Relaxed structures: Ag4WO4

In Ag4WO4, every Ag atom was replaced by Li, Cu or Au. Each began in the structure of Ag4WO4, and the atoms and the lattice relaxed within its symmetry.

Ag4WO4 (I4/mmm), relaxed in LDA (VASP):
{"group": "I4/mmm", "cell": {"a": 7.032, "c": 4.831}, "sites": [["Ag", "8j", 0, 0.2665, 0.5], ["O", "8i", 0, 0.2687, 0], ["W", "2a", 0, 0, 0]]}
